Relaxed structures from a DFT study of interstitial O in SiC (F-43m)

They can include metastable forms and reference structures, such as a clean host or a free molecule. Learned potentials proposed many of the starting structures, and made any amorphous part.

A periodic cell (C36OSi36, charge -2), relaxed in DD-RSH-CAM:
73
Lattice="0 -4.3567 8.7134 8.7134 0 4.3567 -4.3567 8.7134 0" pbc="T T T"
C 1.096 1.087 1.071
C -1.087 3.268 1.087
Si 2.164 0.003 2.188
Si -0.003 2.171 2.152
Si -2.182 4.348 2.186
Si 2.184 4.354 2.188
Si -0.002 6.543 2.169
C -1.092 1.08 3.13
C 3.273 1.092 3.248
C 1.075 -1.08 3.277
C 1.087 3.262 3.268
C 3.26 5.443 3.281
C -1.087 5.46 3.251
C 1.088 7.622 3.267
Si 4.347 0.002 4.348
Si 6.529 2.189 4.348
Si -2.191 6.542 4.348
Si -0.065 0.055 4.415
Si -2.116 2.117 4.416
Si 2.213 2.179 4.354
Si 0.003 4.388 4.351
Si 4.377 4.359 4.351
Si 2.182 6.529 4.36
Si 4.359 8.7 4.361
C 3.281 -1.109 5.442
O -1.089 1.087 5.445
C 1.224 1.085 5.435
C 5.431 1.084 5.429
C 3.285 3.277 5.438
C -1.081 3.402 5.441
C -3.268 5.443 5.446
C 1.105 5.454 5.446
C 3.268 7.604 5.438
C 5.44 5.449 5.459
Si -0.006 -2.207 6.535
Si 2.206 -0.001 6.526
Si 6.533 -0.004 6.503
Si -0.057 2.118 6.47
Si 4.368 2.183 6.541
Si 2.177 4.339 6.532
Si -2.171 4.381 6.531
Si 0.013 6.532 6.537
Si 4.355 6.535 6.551
C 1.085 -1.086 7.618
C 5.448 -1.088 7.628
C 3.268 1.087 7.621
C -3.263 3.265 7.621
C 1.077 3.256 7.609
C 5.459 3.254 7.635
C 3.262 5.425 7.614
C -1.087 5.46 7.631
C -1.085 1.098 7.759
Si 2.176 -2.177 8.708
Si 6.533 -2.215 8.712
Si 0.002 0.007 8.739
Si 4.331 0.003 8.719
Si -2.178 2.18 8.747
Si 2.172 2.185 8.7
Si -0.002 4.346 8.701
Si 4.366 4.346 8.707
C 5.426 -3.282 9.799
C 7.615 -1.227 9.805
C 3.253 -1.1 9.801
C 1.108 1.091 9.816
C 5.311 1.091 9.807
C -1.093 3.288 9.812
C 3.253 3.282 9.804
Si 6.595 0.063 10.833
Si 4.366 -2.168 10.888
Si 4.327 2.181 10.893
Si 2.171 4.363 10.89
C 7.622 -3.284 11.998
C 5.457 -1.079 11.967

A periodic cell (C36OSi36, charge -1, net moment 1 μB), relaxed in DD-RSH-CAM:
73
Lattice="0 -4.3567 8.7134 8.7134 0 4.3567 -4.3567 8.7134 0" pbc="T T T"
C 1.089 1.088 1.089
C -1.091 3.268 1.087
Si 2.172 -0.004 2.185
Si 0.016 2.188 2.176
Si -2.183 4.358 2.182
Si 2.181 4.359 2.185
Si -0.004 6.54 2.164
C -1.106 1.105 3.195
C 3.285 1.085 3.248
C -1.089 5.462 3.249
C 1.08 -1.083 3.274
C 1.095 3.273 3.277
C 3.253 5.449 3.284
C 1.087 7.62 3.264
Si 2.225 2.177 4.348
Si 4.371 4.359 4.348
Si -0.019 0.011 4.445
Si 4.355 -0.005 4.352
Si 8.708 -0.006 4.369
Si -2.163 2.168 4.432
Si 6.529 2.18 4.352
Si 0.002 4.397 4.352
Si -2.185 6.538 4.353
Si 2.176 6.536 4.363
C 3.282 -1.108 5.444
O -1.085 1.069 5.448
C 1.234 1.087 5.435
C 5.44 1.083 5.444
C 3.287 3.275 5.435
C -1.084 3.403 5.445
C -3.269 5.444 5.445
C 1.102 5.456 5.449
C 5.447 5.452 5.441
C 3.265 7.615 5.452
Si -0.007 -2.219 6.541
Si 2.215 -0.003 6.53
Si 6.521 -0.015 6.532
Si -0.008 2.162 6.451
Si 4.367 2.186 6.541
Si 2.183 4.344 6.523
Si -2.175 4.39 6.537
Si 0.007 6.53 6.541
Si 4.359 6.535 6.545
C 1.092 -1.097 7.612
C 5.442 -1.094 7.638
C 3.27 1.09 7.62
C -3.273 3.275 7.618
C 1.085 3.262 7.605
C 5.453 3.266 7.631
C 3.267 5.426 7.604
C -1.09 5.459 7.638
C -1.087 1.092 7.694
Si 2.177 -2.178 8.718
Si 6.534 -2.228 8.704
Si 0.019 -0.012 8.714
Si 4.323 0.003 8.717
Si -2.192 2.191 8.718
Si 2.175 2.187 8.697
Si 0.001 4.346 8.699
Si 4.36 4.353 8.706
C 5.428 -3.285 9.795
C 7.616 -1.243 9.802
C 3.254 -1.098 9.807
C 1.098 1.092 9.799
C 5.306 1.094 9.809
C -1.093 3.275 9.796
C 3.252 3.283 9.8
Si 6.551 0.012 10.807
Si 4.366 -2.177 10.884
Si 4.316 2.186 10.896
Si 2.169 4.36 10.889
C 7.618 -3.287 12
C 5.452 -1.086 11.97
